Relaxed structures: Cs2Mo3As3

In Cs2Mo3As3, one As atom in 12 (site 2 of 2) was replaced by Si, P or Ge. All runs used one cell of 32 atoms, in which the atoms and the lattice relaxed.

Cs2Mo3As3 (P-6m2), relaxed in HSE06:
{"group": "P-6m2", "cell": {"a": 10.843, "c": 4.431}, "sites": [["As", "3j", 0.5069, 0.0138, 0], ["As", "3k", 0.3427, 0.1714, 0.5], ["Cs", "1a", 0, 0, 0], ["Cs", "3k", 0.2043, 0.4087, 0.5], ["Mo", "3j", 0.4918, 0.2459, 0], ["Mo", "3k", 0.5845, 0.169, 0.5]]}

Si substituting for As (site 2 of 2) in Cs2Mo3As3 (P-6m2), 1 in 12, relaxed in r2SCAN:
{"group": "Amm2", "cell": {"a": 8.908, "b": 10.8, "c": 18.963}, "sites": [["As", "2a", 0, 0, 0.1716], ["As", "4c", 0.2491, 0, 0.4946], ["As", "4d", 0, 0.2446, 0.4133], ["As", "4e", 0.5, 0.2445, 0.4157], ["As", "8f", 0.2516, 0.2389, 0.2532], ["Cs", "2a", 0, 0, 0.7943], ["Cs", "2b", 0.5, 0, 0.7965], ["Cs", "4c", 0.2501, 0, 0.9953], ["Cs", "4d", 0, 0.1969, 0.6025], ["Cs", "4e", 0.5, 0.1959, 0.6032], ["Mo", "2a", 0, 0, 0.4202], ["Mo", "2b", 0.5, 0, 0.4225], ["Mo", "4c", 0.2531, 0, 0.2385], ["Mo", "4d", 0, 0.1219, 0.2929], ["Mo", "4e", 0.5, 0.1215, 0.2955], ["Mo", "8f", 0.2491, 0.1257, 0.376], ["Si", "2b", 0.5, 0, 0.1753]]}

Si substituting for As (site 2 of 2) in Cs2Mo3As3 (P-6m2), 1 in 12, relaxed in PBEsol:
{"group": "Amm2", "cell": {"a": 8.858, "b": 10.633, "c": 18.585}, "sites": [["As", "2a", 0, 0, 0.1699], ["As", "4c", 0.249, 0, 0.4956], ["As", "4d", 0, 0.2474, 0.4142], ["As", "4e", 0.5, 0.2471, 0.4172], ["As", "8f", 0.2515, 0.2421, 0.2521], ["Cs", "2a", 0, 0, 0.7938], ["Cs", "2b", 0.5, 0, 0.7966], ["Cs", "4c", 0.2498, 0, 0.9972], ["Cs", "4d", 0, 0.1954, 0.6019], ["Cs", "4e", 0.5, 0.1942, 0.6029], ["Mo", "2a", 0, 0, 0.4186], ["Mo", "2b", 0.5, 0, 0.4207], ["Mo", "4c", 0.2534, 0, 0.2401], ["Mo", "4d", 0, 0.1251, 0.2912], ["Mo", "4e", 0.5, 0.1249, 0.2945], ["Mo", "8f", 0.2489, 0.1313, 0.3772], ["Si", "2b", 0.5, 0, 0.1738]]}

Si substituting for As (site 2 of 2) in Cs2Mo3As3 (P-6m2), 1 in 12, relaxed in HSE06:
{"group": "Amm2", "cell": {"a": 8.866, "b": 10.783, "c": 18.93}, "sites": [["As", "2a", 0, 0, 0.1726], ["As", "4c", 0.2491, 0, 0.494], ["As", "4d", 0, 0.2449, 0.4132], ["As", "4e", 0.5, 0.2449, 0.4153], ["As", "8f", 0.2519, 0.2368, 0.2535], ["Cs", "2a", 0, 0, 0.7944], ["Cs", "2b", 0.5, 0, 0.7963], ["Cs", "4c", 0.2504, 0, 0.9948], ["Cs", "4d", 0, 0.1978, 0.6023], ["Cs", "4e", 0.5, 0.1976, 0.6027], ["Mo", "2a", 0, 0, 0.4191], ["Mo", "2b", 0.5, 0, 0.4212], ["Mo", "4c", 0.2522, 0, 0.2377], ["Mo", "4d", 0, 0.1219, 0.2941], ["Mo", "4e", 0.5, 0.1213, 0.2964], ["Mo", "8f", 0.2493, 0.1253, 0.3764], ["Si", "2b", 0.5, 0, 0.1761]]}

P substituting for As (site 2 of 2) in Cs2Mo3As3 (P-6m2), 1 in 12, relaxed in r2SCAN:
{"group": "Amm2", "cell": {"a": 8.908, "b": 10.8, "c": 18.854}, "sites": [["As", "2a", 0, 0, 0.1711], ["As", "4c", 0.2504, 0, 0.4947], ["As", "4d", 0, 0.2449, 0.4141], ["As", "4e", 0.5, 0.245, 0.415], ["As", "8f", 0.2488, 0.2402, 0.2527], ["Cs", "2a", 0, 0, 0.795], ["Cs", "2b", 0.5, 0, 0.7948], ["Cs", "4c", 0.2505, 0, 0.9972], ["Cs", "4d", 0, 0.1943, 0.6026], ["Cs", "4e", 0.5, 0.2007, 0.6031], ["Mo", "2a", 0, 0, 0.4195], ["Mo", "2b", 0.5, 0, 0.4196], ["Mo", "4c", 0.2548, 0, 0.2397], ["Mo", "4d", 0, 0.1228, 0.2928], ["Mo", "4e", 0.5, 0.1242, 0.2939], ["Mo", "8f", 0.2492, 0.1266, 0.3758], ["P", "2b", 0.5, 0, 0.1797]]}

P substituting for As (site 2 of 2) in Cs2Mo3As3 (P-6m2), 1 in 12, relaxed in PBEsol:
{"group": "Amm2", "cell": {"a": 8.86, "b": 10.639, "c": 18.487}, "sites": [["As", "2a", 0, 0, 0.1693], ["As", "4c", 0.2504, 0, 0.4954], ["As", "4d", 0, 0.2472, 0.4149], ["As", "4e", 0.5, 0.2473, 0.4158], ["As", "8f", 0.2491, 0.2436, 0.2516], ["Cs", "2a", 0, 0, 0.7948], ["Cs", "2b", 0.5, 0, 0.7946], ["Cs", "4c", 0.251, 0, 0.9996], ["Cs", "4d", 0, 0.1928, 0.6023], ["Cs", "4e", 0.5, 0.1993, 0.6028], ["Mo", "2a", 0, 0, 0.4184], ["Mo", "2b", 0.5, 0, 0.4187], ["Mo", "4c", 0.2536, 0, 0.2416], ["Mo", "4d", 0, 0.1254, 0.2915], ["Mo", "4e", 0.5, 0.1269, 0.2924], ["Mo", "8f", 0.2495, 0.1321, 0.3768], ["P", "2b", 0.5, 0, 0.1781]]}

P substituting for As (site 2 of 2) in Cs2Mo3As3 (P-6m2), 1 in 12, relaxed in HSE06:
{"group": "Amm2", "cell": {"a": 8.864, "b": 10.772, "c": 18.86}, "sites": [["As", "2a", 0, 0, 0.1726], ["As", "4c", 0.2503, 0, 0.4932], ["As", "4d", 0, 0.2442, 0.414], ["As", "4e", 0.5, 0.2442, 0.4151], ["As", "8f", 0.2486, 0.2393, 0.2531], ["Cs", "2a", 0, 0, 0.7953], ["Cs", "2b", 0.5, 0, 0.7954], ["Cs", "4c", 0.25, 0, 0.9955], ["Cs", "4d", 0, 0.1955, 0.6029], ["Cs", "4e", 0.5, 0.202, 0.6035], ["Mo", "2a", 0, 0, 0.4197], ["Mo", "2b", 0.5, 0, 0.4199], ["Mo", "4c", 0.2553, 0, 0.2388], ["Mo", "4d", 0, 0.1224, 0.2937], ["Mo", "4e", 0.5, 0.1239, 0.2949], ["Mo", "8f", 0.2491, 0.1259, 0.3751], ["P", "2b", 0.5, 0, 0.1813]]}

Ge substituting for As (site 2 of 2) in Cs2Mo3As3 (P-6m2), 1 in 12, relaxed in r2SCAN:
{"group": "Amm2", "cell": {"a": 8.91, "b": 10.798, "c": 18.961}, "sites": [["As", "2a", 0, 0, 0.1721], ["As", "4c", 0.2491, 0, 0.4951], ["As", "4d", 0, 0.245, 0.4137], ["As", "4e", 0.5, 0.2446, 0.4157], ["As", "8f", 0.2521, 0.239, 0.2534], ["Cs", "2a", 0, 0, 0.794], ["Cs", "2b", 0.5, 0, 0.7965], ["Cs", "4c", 0.2498, 0, 0.9944], ["Cs", "4d", 0, 0.1972, 0.6023], ["Cs", "4e", 0.5, 0.1944, 0.603], ["Ge", "2b", 0.5, 0, 0.1703], ["Mo", "2a", 0, 0, 0.4201], ["Mo", "2b", 0.5, 0, 0.4219], ["Mo", "4c", 0.251, 0, 0.2398], ["Mo", "4d", 0, 0.1227, 0.2931], ["Mo", "4e", 0.5, 0.1211, 0.2955], ["Mo", "8f", 0.2491, 0.1259, 0.3766]]}

Ge substituting for As (site 2 of 2) in Cs2Mo3As3 (P-6m2), 1 in 12, relaxed in PBEsol:
{"group": "Amm2", "cell": {"a": 8.861, "b": 10.64, "c": 18.602}, "sites": [["As", "2a", 0, 0, 0.1705], ["As", "4c", 0.2488, 0, 0.4958], ["As", "4d", 0, 0.2471, 0.4144], ["As", "4e", 0.5, 0.2466, 0.417], ["As", "8f", 0.2519, 0.242, 0.2524], ["Cs", "2a", 0, 0, 0.7938], ["Cs", "2b", 0.5, 0, 0.7967], ["Cs", "4c", 0.2493, 0, 0.9965], ["Cs", "4d", 0, 0.1957, 0.6019], ["Cs", "4e", 0.5, 0.1924, 0.6026], ["Ge", "2b", 0.5, 0, 0.1686], ["Mo", "2a", 0, 0, 0.4186], ["Mo", "2b", 0.5, 0, 0.4207], ["Mo", "4c", 0.2517, 0, 0.2416], ["Mo", "4d", 0, 0.1256, 0.2914], ["Mo", "4e", 0.5, 0.1238, 0.2944], ["Mo", "8f", 0.2491, 0.1312, 0.3776]]}

Ge substituting for As (site 2 of 2) in Cs2Mo3As3 (P-6m2), 1 in 12, relaxed in HSE06:
{"group": "Amm2", "cell": {"a": 8.87, "b": 10.788, "c": 18.947}, "sites": [["As", "2a", 0, 0, 0.173], ["As", "4c", 0.249, 0, 0.4942], ["As", "4d", 0, 0.2445, 0.4133], ["As", "4e", 0.5, 0.2443, 0.4152], ["As", "8f", 0.2527, 0.2369, 0.2539], ["Cs", "2a", 0, 0, 0.7944], ["Cs", "2b", 0.5, 0, 0.7966], ["Cs", "4c", 0.2501, 0, 0.9941], ["Cs", "4d", 0, 0.1981, 0.6023], ["Cs", "4e", 0.5, 0.1956, 0.6025], ["Ge", "2b", 0.5, 0, 0.171], ["Mo", "2a", 0, 0, 0.4194], ["Mo", "2b", 0.5, 0, 0.4214], ["Mo", "4c", 0.2497, 0, 0.239], ["Mo", "4d", 0, 0.1221, 0.294], ["Mo", "4e", 0.5, 0.1202, 0.2963], ["Mo", "8f", 0.2494, 0.1252, 0.3767]]}
